Relaxed structures: Cu7Ge

Shear strain was applied to Cu7Ge between [110] and [001]. The strain is the decrease of the right angle between them, in hundredths of a radian. Only the atoms relaxed in the strained cells.

Cu7Ge (Fm-3m), relaxed in optB88-vdW (VASP):
{"group": "Fm-3m", "cell": {"a": 7.351}, "sites": [["Cu", "4a", 0, 0, 0], ["Cu", "24d", 0, 0.25, 0.25], ["Ge", "4b", 0, 0, 0.5]]}

Cu7Ge (Fm-3m), relaxed in BEEF-vdW (VASP):
{"group": "Fm-3m", "cell": {"a": 7.409}, "sites": [["Cu", "4a", 0, 0, 0], ["Cu", "24d", 0, 0.25, 0.25], ["Ge", "4b", 0, 0, 0.5]]}

Cu7Ge (Fm-3m), relaxed in MS2 (VASP):
{"group": "Fm-3m", "cell": {"a": 7.194}, "sites": [["Cu", "4a", 0, 0, 0], ["Cu", "24d", 0, 0.25, 0.25], ["Ge", "4b", 0, 0, 0.5]]}

Cu7Ge (Fm-3m), relaxed in HISS+SOC (our DFT code):
{"group": "Fm-3m", "cell": {"a": 7.312}, "sites": [["Cu", "4a", 0, 0, 0], ["Cu", "24d", 0, 0.25, 0.25], ["Ge", "4b", 0, 0, 0.5]]}

Cu7Ge (Fm-3m), relaxed in HSE06 (our DFT code):
{"group": "Fm-3m", "cell": {"a": 7.331}, "sites": [["Cu", "4a", 0, 0, 0], ["Cu", "24d", 0, 0.25, 0.25], ["Ge", "4b", 0, 0, 0.5]]}

Cu7Ge (Fm-3m), relaxed in AM05 (SIESTA):
{"group": "Fm-3m", "cell": {"a": 7.205}, "sites": [["Cu", "4a", 0, 0, 0], ["Cu", "24d", 0, 0.25, 0.25], ["Ge", "4b", 0, 0, 0.5]]}

Cu7Ge (Fm-3m), +0.75% shear strain between [110] and [001], relaxed in r2SCAN (our DFT code):
{"group": "C2/m", "cell": {"a": 8.839, "b": 5.121, "c": 5.121, "beta": 124.98}, "sites": [["Cu", "2a", 0, 0, 0], ["Cu", "2b", 0, 0.5, 0], ["Cu", "2c", 0, 0, 0.5], ["Cu", "4e", 0.25, 0.25, 0], ["Cu", "4f", 0.25, 0.25, 0.5], ["Ge", "2d", 0, 0.5, 0.5]]}

Cu7Ge (Fm-3m), +0.75% shear strain between [110] and [001], relaxed in PBEsol (our DFT code):
{"group": "C2/m", "cell": {"a": 8.806, "b": 5.102, "c": 5.102, "beta": 124.98}, "sites": [["Cu", "2a", 0, 0, 0], ["Cu", "2b", 0, 0.5, 0], ["Cu", "2c", 0, 0, 0.5], ["Cu", "4e", 0.25, 0.25, 0], ["Cu", "4f", 0.25, 0.25, 0.5], ["Ge", "2d", 0, 0.5, 0.5]]}

Cu7Ge (Fm-3m), +0.75% shear strain between [110] and [001], relaxed in optB88-vdW (VASP):
{"group": "C2/m", "cell": {"a": 8.972, "b": 5.198, "c": 5.198, "beta": 124.98}, "sites": [["Cu", "2a", 0, 0, 0], ["Cu", "2b", 0, 0.5, 0], ["Cu", "2c", 0, 0, 0.5], ["Cu", "4e", 0.25, 0.25, 0], ["Cu", "4f", 0.25, 0.25, 0.5], ["Ge", "2d", 0, 0.5, 0.5]]}

Cu7Ge (Fm-3m), +0.75% shear strain between [110] and [001], relaxed in BEEF-vdW (VASP):
{"group": "C2/m", "cell": {"a": 9.041, "b": 5.238, "c": 5.238, "beta": 124.98}, "sites": [["Cu", "2a", 0, 0, 0], ["Cu", "2b", 0, 0.5, 0], ["Cu", "2c", 0, 0, 0.5], ["Cu", "4e", 0.25, 0.25, 0], ["Cu", "4f", 0.25, 0.25, 0.5], ["Ge", "2d", 0, 0.5, 0.5]]}

Cu7Ge (Fm-3m), +0.75% shear strain between [110] and [001], relaxed in MS2 (VASP):
{"group": "C2/m", "cell": {"a": 8.779, "b": 5.087, "c": 5.087, "beta": 124.98}, "sites": [["Cu", "2a", 0, 0, 0], ["Cu", "2b", 0, 0.5, 0], ["Cu", "2c", 0, 0, 0.5], ["Cu", "4e", 0.25, 0.25, 0], ["Cu", "4f", 0.25, 0.25, 0.5], ["Ge", "2d", 0, 0.5, 0.5]]}

Cu7Ge (Fm-3m), +0.75% shear strain between [110] and [001], relaxed in HISS+SOC (our DFT code):
{"group": "C2/m", "cell": {"a": 8.923, "b": 5.17, "c": 5.17, "beta": 124.98}, "sites": [["Cu", "2a", 0, 0, 0], ["Cu", "2b", 0, 0.5, 0], ["Cu", "2c", 0, 0, 0.5], ["Cu", "4e", 0.25, 0.25, 0], ["Cu", "4f", 0.25, 0.25, 0.5], ["Ge", "2d", 0, 0.5, 0.5]]}

Cu7Ge (Fm-3m), +0.75% shear strain between [110] and [001], relaxed in HSE06 (our DFT code):
{"group": "C2/m", "cell": {"a": 8.947, "b": 5.184, "c": 5.184, "beta": 124.98}, "sites": [["Cu", "2a", 0, 0, 0], ["Cu", "2b", 0, 0.5, 0], ["Cu", "2c", 0, 0, 0.5], ["Cu", "4e", 0.25, 0.25, 0], ["Cu", "4f", 0.25, 0.25, 0.5], ["Ge", "2d", 0, 0.5, 0.5]]}

Cu7Ge (Fm-3m), +0.75% shear strain between [110] and [001], relaxed in AM05 (SIESTA):
{"group": "C2/m", "cell": {"a": 8.793, "b": 5.095, "c": 5.095, "beta": 124.98}, "sites": [["Cu", "2a", 0, 0, 0], ["Cu", "2b", 0, 0.5, 0], ["Cu", "2c", 0, 0, 0.5], ["Cu", "4e", 0.25, 0.25, 0], ["Cu", "4f", 0.25, 0.25, 0.5], ["Ge", "2d", 0, 0.5, 0.5]]}

Cu7Ge (Fm-3m), +1.5% shear strain between [110] and [001], relaxed in r2SCAN (our DFT code):
{"group": "C2/m", "cell": {"a": 8.807, "b": 5.121, "c": 5.121, "beta": 124.69}, "sites": [["Cu", "2a", 0, 0, 0], ["Cu", "2b", 0, 0.5, 0], ["Cu", "2c", 0, 0, 0.5], ["Cu", "4e", 0.25, 0.25, 0], ["Cu", "4f", 0.25, 0.25, 0.5], ["Ge", "2d", 0, 0.5, 0.5]]}

Cu7Ge (Fm-3m), +1.5% shear strain between [110] and [001], relaxed in PBEsol (our DFT code):
{"group": "C2/m", "cell": {"a": 8.774, "b": 5.102, "c": 5.102, "beta": 124.69}, "sites": [["Cu", "2a", 0, 0, 0], ["Cu", "2b", 0, 0.5, 0], ["Cu", "2c", 0, 0, 0.5], ["Cu", "4e", 0.25, 0.25, 0], ["Cu", "4f", 0.25, 0.25, 0.5], ["Ge", "2d", 0, 0.5, 0.5]]}

Cu7Ge (Fm-3m), +1.5% shear strain between [110] and [001], relaxed in optB88-vdW (VASP):
{"group": "C2/m", "cell": {"a": 8.94, "b": 5.198, "c": 5.198, "beta": 124.69}, "sites": [["Cu", "2a", 0, 0, 0], ["Cu", "2b", 0, 0.5, 0], ["Cu", "2c", 0, 0, 0.5], ["Cu", "4e", 0.25, 0.25, 0], ["Cu", "4f", 0.25, 0.25, 0.5], ["Ge", "2d", 0, 0.5, 0.5]]}

Cu7Ge (Fm-3m), +1.5% shear strain between [110] and [001], relaxed in BEEF-vdW (VASP):
{"group": "C2/m", "cell": {"a": 9.009, "b": 5.238, "c": 5.239, "beta": 124.69}, "sites": [["Cu", "2a", 0, 0, 0], ["Cu", "2b", 0, 0.5, 0], ["Cu", "2c", 0, 0, 0.5], ["Cu", "4e", 0.25, 0.25, 0], ["Cu", "4f", 0.25, 0.25, 0.5], ["Ge", "2d", 0, 0.5, 0.5]]}

Cu7Ge (Fm-3m), +1.5% shear strain between [110] and [001], relaxed in MS2 (VASP):
{"group": "C2/m", "cell": {"a": 8.748, "b": 5.087, "c": 5.087, "beta": 124.69}, "sites": [["Cu", "2a", 0, 0, 0], ["Cu", "2b", 0, 0.5, 0], ["Cu", "2c", 0, 0, 0.5], ["Cu", "4e", 0.25, 0.25, 0], ["Cu", "4f", 0.25, 0.25, 0.5], ["Ge", "2d", 0, 0.5, 0.5]]}

Cu7Ge (Fm-3m), +1.5% shear strain between [110] and [001], relaxed in HISS+SOC (our DFT code):
{"group": "C2/m", "cell": {"a": 8.891, "b": 5.17, "c": 5.17, "beta": 124.69}, "sites": [["Cu", "2a", 0, 0, 0], ["Cu", "2b", 0, 0.5, 0], ["Cu", "2c", 0, 0, 0.5], ["Cu", "4e", 0.25, 0.25, 0], ["Cu", "4f", 0.25, 0.25, 0.5], ["Ge", "2d", 0, 0.5, 0.5]]}

Cu7Ge (Fm-3m), +1.5% shear strain between [110] and [001], relaxed in HSE06 (our DFT code):
{"group": "C2/m", "cell": {"a": 8.915, "b": 5.184, "c": 5.184, "beta": 124.69}, "sites": [["Cu", "2a", 0, 0, 0], ["Cu", "2b", 0, 0.5, 0], ["Cu", "2c", 0, 0, 0.5], ["Cu", "4e", 0.25, 0.25, 0], ["Cu", "4f", 0.25, 0.25, 0.5], ["Ge", "2d", 0, 0.5, 0.5]]}

Cu7Ge (Fm-3m), +1.5% shear strain between [110] and [001], relaxed in AM05 (SIESTA):
{"group": "C2/m", "cell": {"a": 8.762, "b": 5.095, "c": 5.095, "beta": 124.69}, "sites": [["Cu", "2a", 0, 0, 0], ["Cu", "2b", 0, 0.5, 0], ["Cu", "2c", 0, 0, 0.5], ["Cu", "4e", 0.25, 0.25, 0], ["Cu", "4f", 0.25, 0.25, 0.5], ["Ge", "2d", 0, 0.5, 0.5]]}

Cu7Ge (Fm-3m), +2.25% shear strain between [110] and [001], relaxed in r2SCAN (our DFT code):
{"group": "C2/m", "cell": {"a": 8.776, "b": 5.121, "c": 5.121, "beta": 124.4}, "sites": [["Cu", "2a", 0, 0, 0], ["Cu", "2b", 0, 0.5, 0], ["Cu", "2c", 0, 0, 0.5], ["Cu", "4e", 0.25, 0.25, 0], ["Cu", "4f", 0.25, 0.25, 0.5], ["Ge", "2d", 0, 0.5, 0.5]]}

Cu7Ge (Fm-3m), +2.25% shear strain between [110] and [001], relaxed in PBEsol (our DFT code):
{"group": "C2/m", "cell": {"a": 8.743, "b": 5.102, "c": 5.102, "beta": 124.4}, "sites": [["Cu", "2a", 0, 0, 0], ["Cu", "2b", 0, 0.5, 0], ["Cu", "2c", 0, 0, 0.5], ["Cu", "4e", 0.25, 0.25, 0], ["Cu", "4f", 0.25, 0.25, 0.5], ["Ge", "2d", 0, 0.5, 0.5]]}

Cu7Ge (Fm-3m), +2.25% shear strain between [110] and [001], relaxed in optB88-vdW (VASP):
{"group": "C2/m", "cell": {"a": 8.908, "b": 5.198, "c": 5.198, "beta": 124.4}, "sites": [["Cu", "2a", 0, 0, 0], ["Cu", "2b", 0, 0.5, 0], ["Cu", "2c", 0, 0, 0.5], ["Cu", "4e", 0.25, 0.25, 0], ["Cu", "4f", 0.25, 0.25, 0.5], ["Ge", "2d", 0, 0.5, 0.5]]}

Cu7Ge (Fm-3m), +2.25% shear strain between [110] and [001], relaxed in BEEF-vdW (VASP):
{"group": "C2/m", "cell": {"a": 8.977, "b": 5.238, "c": 5.239, "beta": 124.4}, "sites": [["Cu", "2a", 0, 0, 0], ["Cu", "2b", 0, 0.5, 0], ["Cu", "2c", 0, 0, 0.5], ["Cu", "4e", 0.25, 0.25, 0], ["Cu", "4f", 0.25, 0.25, 0.5], ["Ge", "2d", 0, 0.5, 0.5]]}

Cu7Ge (Fm-3m), +2.25% shear strain between [110] and [001], relaxed in MS2 (VASP):
{"group": "C2/m", "cell": {"a": 8.717, "b": 5.087, "c": 5.087, "beta": 124.4}, "sites": [["Cu", "2a", 0, 0, 0], ["Cu", "2b", 0, 0.5, 0], ["Cu", "2c", 0, 0, 0.5], ["Cu", "4e", 0.25, 0.25, 0], ["Cu", "4f", 0.25, 0.25, 0.5], ["Ge", "2d", 0, 0.5, 0.5]]}

Cu7Ge (Fm-3m), +2.25% shear strain between [110] and [001], relaxed in HISS+SOC (our DFT code):
{"group": "C2/m", "cell": {"a": 8.86, "b": 5.17, "c": 5.17, "beta": 124.4}, "sites": [["Cu", "2a", 0, 0, 0], ["Cu", "2b", 0, 0.5, 0], ["Cu", "2c", 0, 0, 0.5], ["Cu", "4e", 0.25, 0.25, 0], ["Cu", "4f", 0.25, 0.25, 0.5], ["Ge", "2d", 0, 0.5, 0.5]]}

Cu7Ge (Fm-3m), +2.25% shear strain between [110] and [001], relaxed in HSE06 (our DFT code):
{"group": "C2/m", "cell": {"a": 8.883, "b": 5.184, "c": 5.184, "beta": 124.4}, "sites": [["Cu", "2a", 0, 0, 0], ["Cu", "2b", 0, 0.5, 0], ["Cu", "2c", 0, 0, 0.5], ["Cu", "4e", 0.25, 0.25, 0], ["Cu", "4f", 0.25, 0.25, 0.5], ["Ge", "2d", 0, 0.5, 0.5]]}

Cu7Ge (Fm-3m), +2.25% shear strain between [110] and [001], relaxed in AM05 (SIESTA):
{"group": "C2/m", "cell": {"a": 8.73, "b": 5.095, "c": 5.095, "beta": 124.4}, "sites": [["Cu", "2a", 0, 0, 0], ["Cu", "2b", 0, 0.5, 0], ["Cu", "2c", 0, 0, 0.5], ["Cu", "4e", 0.25, 0.25, 0], ["Cu", "4f", 0.25, 0.25, 0.5], ["Ge", "2d", 0, 0.5, 0.5]]}
